Relaxed structures: HfNbC2

In HfNbC2, every C atom was replaced by Si or Ge. Each began in the structure of HfNbC2, and the atoms and the lattice relaxed within its symmetry.

HfNbC2 (P4/mmm), relaxed in optB86b-vdW (VASP):
{"group": "P4/mmm", "cell": {"a": 3.225, "c": 4.55}, "sites": [["C", "1b", 0, 0, 0.5], ["C", "1c", 0.5, 0.5, 0], ["Hf", "1a", 0, 0, 0], ["Nb", "1d", 0.5, 0.5, 0.5]]}

HfNbSi2 (P4/mmm), relaxed in optB86b-vdW (VASP):
{"group": "P4/mmm", "cell": {"a": 3.702, "c": 5.232}, "sites": [["Hf", "1a", 0, 0, 0], ["Nb", "1d", 0.5, 0.5, 0.5], ["Si", "1b", 0, 0, 0.5], ["Si", "1c", 0.5, 0.5, 0]]}

HfNbGe2 (P4/mmm), relaxed in optB86b-vdW (VASP):
{"group": "P4/mmm", "cell": {"a": 3.772, "c": 5.332}, "sites": [["Ge", "1b", 0, 0, 0.5], ["Ge", "1c", 0.5, 0.5, 0], ["Hf", "1a", 0, 0, 0], ["Nb", "1d", 0.5, 0.5, 0.5]]}

HfNbGe2 (P4/mmm), relaxed in r2SCAN (our DFT code):
{"group": "P4/mmm", "cell": {"a": 3.768, "c": 5.321}, "sites": [["Ge", "1b", 0, 0, 0.5], ["Ge", "1c", 0.5, 0.5, 0], ["Hf", "1a", 0, 0, 0], ["Nb", "1d", 0.5, 0.5, 0.5]]}

HfNbGe2 (P4/mmm), relaxed in PBE (CP2K):
{"group": "P4/mmm", "cell": {"a": 3.79, "c": 5.358}, "sites": [["Ge", "1b", 0, 0, 0.5], ["Ge", "1c", 0.5, 0.5, 0], ["Hf", "1a", 0, 0, 0], ["Nb", "1d", 0.5, 0.5, 0.5]]}
